Relaxed structures: In4BrClI2

Hydrostatic pressure was applied to In4BrClI2. The atoms and the lattice relaxed at each pressure.

In4BrClI2 (Cm), at 0.5 GPa, relaxed in PBEsol:
{"group": "Cm", "cell": {"a": 15.177, "b": 4.507, "c": 9.088, "beta": 126.2}, "sites": [["Br", "2a", 0.1521, 0, 0.5315], ["Cl", "2a", 0.341, 0.5, 0.4633], ["I", "2a", 0.1402, 0, 0.0144], ["I", "2a", 0.3631, 0.5, 0.9885], ["In", "2a", 0.1034, 0.5, 0.2449], ["In", "2a", 0.1062, 0.5, 0.7193], ["In", "2a", 0.397, 0, 0.7443], ["In", "2a", 0.397, 0, 0.2937]]}

In4BrClI2 (Cm), at 1 GPa, relaxed in PBEsol:
{"group": "Cm", "cell": {"a": 15.078, "b": 4.477, "c": 9.034, "beta": 126.28}, "sites": [["Br", "2a", 0.1519, 0, 0.5312], ["Cl", "2a", 0.3415, 0.5, 0.464], ["I", "2a", 0.1405, 0, 0.0148], ["I", "2a", 0.3629, 0.5, 0.9883], ["In", "2a", 0.102, 0.5, 0.2432], ["In", "2a", 0.1051, 0.5, 0.7184], ["In", "2a", 0.398, 0, 0.7456], ["In", "2a", 0.398, 0, 0.2946]]}

In4BrClI2 (Cm), at 1.5 GPa, relaxed in PBEsol:
{"group": "Cm", "cell": {"a": 14.99, "b": 4.451, "c": 8.982, "beta": 126.3}, "sites": [["Br", "2a", 0.1518, 0, 0.5309], ["Cl", "2a", 0.3419, 0.5, 0.4642], ["I", "2a", 0.1408, 0, 0.0152], ["I", "2a", 0.3627, 0.5, 0.9879], ["In", "2a", 0.1009, 0.5, 0.2419], ["In", "2a", 0.1043, 0.5, 0.7177], ["In", "2a", 0.3987, 0, 0.7469], ["In", "2a", 0.3988, 0, 0.2953]]}
